Computed properties of CdIn2Se2Te2 (Aem2)

CdIn2Se2Te2 was built from CdIn2Se2Te2 (C2; itself made from CdIn2Te4 by substitution) by rearranging the Cd and In atoms into a pattern of space group Aem2.

We optimised the atoms and lattice with plane-wave PBE in VASP, keeping the symmetry. We then ran the hybrid HSE06@PBE (GPAW) on the result. For comparison we relaxed it with the machine-learned potential MACE-MPA-0.

Computing times, on virtual CPUs of a shared server
Method | k-points | One run
PBE (VASP) | 4×4×3 | not given
HSE06@PBE (GPAW) | 2×2×2 | 2.5 min on 4 CPUs
MACE-MPA-0 | n/a | under 1 s on 1 CPU
One run is the wall time to compute the 14-atom cell from scratch, at fixed geometry with those k-points, plus any analysis of its bands, orbitals and charges, which differs between methods.

Spin-orbit coupling is left out of the properties listed below, though the crystal holds Te.

Band gap (eV): PBE gives 0.65, HSE06@PBE gives 1.24
Formation energy (eV/atom): PBE gives −0.463, MACE-MPA-0 gives −0.491
Volume per atom (Å³): PBE gives 33.96, MACE-MPA-0 gives 34.02
Bulk modulus (GPa): MACE-MPA-0 gives 25
Harmonic-mean electron mass (m_e): PBE gives 0.101

In PBE the gap is direct in this ordered cell; the valence edge is mainly Te p and Se p.

At 0 K, MACE-MPA-0 finds no imaginary vibration at the zone centre. In PBE another ordering, of space group C2, lies 9 meV/atom lower.

The crystal is orthorhombic, Aem2 (No. 39), with a = 8.698 Å, b = 8.987 Å, c = 12.164 Å. Its sites are Se 8d (0.747, 0.007, 0.1407); Cd 4a (0, 0, 0.0050); In 4b (1/2, 0, 0.0155), 4c (0.247, 1/4, 0.2486); Te 4c (0.029, 1/4, 0.8643), 4c (0.530, 1/4, 0.3705). Cd has 2 Se at 2.75 and 2 Te at 2.84 Å; In has 2 Se at 2.64 to 2.66 and 2 Te at 2.79 to 2.87 Å.